Magnetic moments of CsCdCrF6 (Imma)

The starting structure is that of CsMgFeF6 (Imma), with Fe replaced by Cr, and Mg replaced by Cd.

VASP relaxed the atoms and the lattice in PBE+U, with PBE PAW potentials (F, Cr_pv, Cd, Cs_sv), a 520 eV cutoff, Gaussian smearing of 0.05 eV, U = 3.7 eV on Cr d and 4×4×4 k-points along the computed cell's own vectors. r2SCAN was run once at that geometry, with no U, from the same starting spins. Its potential for Cr has the 3p shell in the core. The spins are collinear and spin–orbit coupling is left out, so no moment has an orbital part. An atom's moment is the part within a sphere round it, so the atoms' moments needn't add up to the cell's. In a test, such moments on V to Ni lay typically 0.2 to 0.4 μB from measured ordered moments. In a test, a search of spin orders like the one below ended with antiparallel spins for three in four known antiferromagnets, and with parallel ones for seven in eight ferromagnets.

Computing times, on virtual CPUs of a shared server
Method | k-points | Work | Runs | Total CPU time
PBE+U (VASP) | 4×4×4 | 1 cell of 18 atoms, relaxed | 5 | 3.1 h
r2SCAN (VASP) | 4×4×4 | 1 cell of 18 atoms, fixed geometry | 1 | 74 min
A total includes any relaxation, mostly from another method's geometry, and further runs for band edges, spin states, other properties or references, whose cells and meshes can differ.

The PBE+U formation energy is against the pure elements, each relaxed by the same method but with no U on Cr. It includes the fitted corrections of Wang et al. (2021) that the Materials Project uses: −0.462 eV for each F and −1.999 eV for each Cr. In a test on known compounds, such values lay typically 0.05 eV per atom from measured enthalpies, and over 0.18 in one case of ten. It doesn't show whether the crystal is stable against other compounds.

The crystal is orthorhombic (Imma). Its 18-atom cell in JSON:
{"lattice_angstrom": [[-3.9095, 3.8553, 5.404], [3.9095, -3.8553, 5.404], [3.9095, 3.8553, -5.404]], "species": ["F", "F", "F", "F", "F", "F", "F", "F", "F", "F", "F", "F", "Cr", "Cr", "Cd", "Cd", "Cs", "Cs"], "fractional": [[0.7791, 0.0291, 0.75], [0.4033, 0.6533, 0.75], [0.8536, 0.6984, 0.8035], [0.3949, 0.0501, 0.6965], [0.8536, 0.0501, 0.1552], [0.3949, 0.6984, 0.3448], [0.2209, 0.9709, 0.25], [0.5967, 0.3467, 0.25], [0.1464, 0.3016, 0.1965], [0.6051, 0.9499, 0.3035], [0.1464, 0.9499, 0.8448], [0.6051, 0.3016, 0.6552], [0.5, 0.0, 0.5], [0.0, 0.0, 0.0], [0.5, 0.0, 0.0], [0.5, 0.5, 0.5], [0.8863, 0.6363, 0.25], [0.1137, 0.3637, 0.75]]}

Spin moments in μB, in the same order of atoms:
PBE+U: 0.00 0.00 0.00 0.00 0.00 0.00 0.00 0.00 0.00 0.00 0.00 0.00 2.90 −2.90 0.00 0.00 0.00 0.00
r2SCAN: 0.00 0.00 −0.01 0.01 −0.01 0.01 0.00 0.00 −0.01 0.01 −0.01 0.01 2.86 −2.86 0.00 0.00 0.00 0.00

Property | Method and value
Net spin moment of the 18-atom cell | PBE+U gives 0.00 μB, r2SCAN gives 0.00 μB
Formation energy | PBE+U gives −2.925 eV/atom
Volume | PBE+U gives 18.10 Å³ per atom

In PBE+U the state given has antiparallel spins that cancel, and a gap at the computed k-points. Its spins started with sizes of 4 μB on Cr. The crystal was first relaxed from a start with parallel spins, and one other pattern of signs was then tried at that geometry. That lay 7 meV per atom of Cr below the first state, so it was relaxed in its turn and is the one given. The first had parallel spins, with a net moment of 6.00 μB for this cell. So small a difference leaves the true order open. The relaxation kept the symmetry of the atoms and their starting spins. Any distortions of under 0.02 Å were then averaged out.